Relaxed structures: NbGa3

In NbGa3, a fraction x of the Ga atoms was replaced by Al. Every composition used one cell of 8 atoms with 6 of these sites, and the atoms and the lattice relaxed.

NbGa3 (Fmmm), relaxed in PBE (VASP):
{"group": "Fmmm", "cell": {"a": 5.408, "b": 5.409, "c": 8.797}, "sites": [["Ga", "4b", 0, 0, 0.5], ["Ga", "8f", 0.25, 0.25, 0.25], ["Nb", "4a", 0, 0, 0]]}

NbAl2Ga (I-4m2), relaxed in PBE (VASP):
{"group": "I-4m2", "cell": {"a": 3.832, "c": 8.66}, "sites": [["Al", "2b", 0, 0, 0.5], ["Al", "2d", 0, 0.5, 0.75], ["Ga", "2c", 0, 0.5, 0.25], ["Nb", "2a", 0, 0, 0]]}
